Relaxed structures: Ga2Al2AsSb3

In Ga2Al2AsSb3, a fraction x of the Ga atoms was replaced by In. Every composition used one cell of 8 atoms with 2 of these sites, and the atoms and the lattice relaxed.

Ga2Al2AsSb3 (Pm), relaxed in PBEsol (VASP):
{"group": "Pm", "cell": {"a": 6.985, "b": 4.247, "c": 7.344, "beta": 90.04}, "sites": [["Al", "1a", 0.0089, 0, 0.6496], ["Al", "1b", 0.0077, 0.5, 0.1814], ["As", "1a", 0.1231, 0, 0.3301], ["Ga", "1a", 0.4783, 0, 0.3339], ["Ga", "1b", 0.5051, 0.5, 0.8349], ["Sb", "1a", 0.627, 0, 0.662], ["Sb", "1b", 0.1274, 0.5, 0.8346], ["Sb", "1b", 0.6229, 0.5, 0.1735]]}

InGaAl2AsSb3 (Pm), relaxed in PBEsol (VASP):
{"group": "Pm", "cell": {"a": 7.083, "b": 4.314, "c": 7.491, "beta": 90.01}, "sites": [["Al", "1a", 0.0107, 0, 0.6465], ["Al", "1b", 0.0086, 0.5, 0.1853], ["As", "1a", 0.1267, 0, 0.3301], ["Ga", "1a", 0.4784, 0, 0.3323], ["In", "1b", 0.5036, 0.5, 0.8364], ["Sb", "1a", 0.6354, 0, 0.6467], ["Sb", "1b", 0.1094, 0.5, 0.8362], ["Sb", "1b", 0.6276, 0.5, 0.1865]]}

In2Al2AsSb3 (Pm), relaxed in r2SCAN (VASP):
{"group": "Pm", "cell": {"a": 7.275, "b": 4.398, "c": 7.61, "beta": 90.03}, "sites": [["Al", "1a", 0.0093, 0, 0.6505], ["Al", "1b", 0.0069, 0.5, 0.1811], ["As", "1a", 0.109, 0, 0.3318], ["In", "1a", 0.4758, 0, 0.3335], ["In", "1b", 0.5029, 0.5, 0.8345], ["Sb", "1a", 0.6428, 0, 0.6608], ["Sb", "1b", 0.1154, 0.5, 0.8341], ["Sb", "1b", 0.6383, 0.5, 0.1738]]}
